Crystal record: MnFe2Co (P4mm)

The starting structure is that of MnFe3 (P4/mmm), with 1/3 of the Fe replaced by Co in one ordered arrangement.

Structure relaxed by PBEsol in a DFT program. Relaxed separately: the machine-learned potential PET-OMat-S.

Computing times, on virtual CPUs of a shared Intel Xeon (Granite Rapids) server
Method | k-points | One run
PBEsol | 14×14×7 | 2.2 min on 2 CPUs
PET-OMat-S | n/a | under 1 s on 1 CPU
One run is the wall time to compute the 4-atom cell from scratch, at fixed geometry with those k-points, plus any analysis of its bands, orbitals and charges, which differs between methods.

The density of states is a broadened average over interpolated bands, and can be 20% or more from the value at the Fermi level itself. The formation energy's elemental references include antiferromagnetic fcc Mn. The Fermi velocity is from interpolated bands, which at times puts it 10 to 20% too low. Bulk MnFe2Co was computed with parallel spins. At its relaxed geometry under PBEsol, one antiparallel start ends about 80 meV per magnetic atom higher, and no other order was tried.

data_MnFe2Co
_symmetry_space_group_name_H-M 'P4mm'
_symmetry_Int_Tables_number 99
_cell_length_a 2.787
_cell_length_b 2.787
_cell_length_c 5.605
_cell_angle_alpha 90
_cell_angle_beta 90
_cell_angle_gamma 90
loop_
_atom_site_label
_atom_site_fract_x
_atom_site_fract_y
_atom_site_fract_z
Mn1 0.5 0.5 0.4958
Fe1 0 0 0.2515
Fe2 0.5 0.5 0.0011
Co1 0 0 0.7517

Property | PBEsol | PET-OMat-S
Formation energy (eV/atom) | 0.031 | 0.004
Spin moment per atom (μB) | 1.96 | n/a
Volume per atom (Å³) | 10.88 | 11.38
Bulk modulus (GPa) | n/a | 132
Density of states at E_F (states/eV per atom) | 0.76 | n/a
Highest phonon at Γ (cm⁻¹) | 307 | 277
Mean Fermi velocity (10⁵ m/s) | 2.4 | n/a

It has no band gap in PBEsol, and the states at the Fermi level are mainly Fe d and Mn d. The force field MEAM disagrees on the bulk modulus, giving 178 GPa. r2SCAN in a DFT program has no result, as it didn't converge within the allowed steps.

At 0 K, PBEsol finds no imaginary vibration at the zone centre. In PBEsol it is unstable against its elements.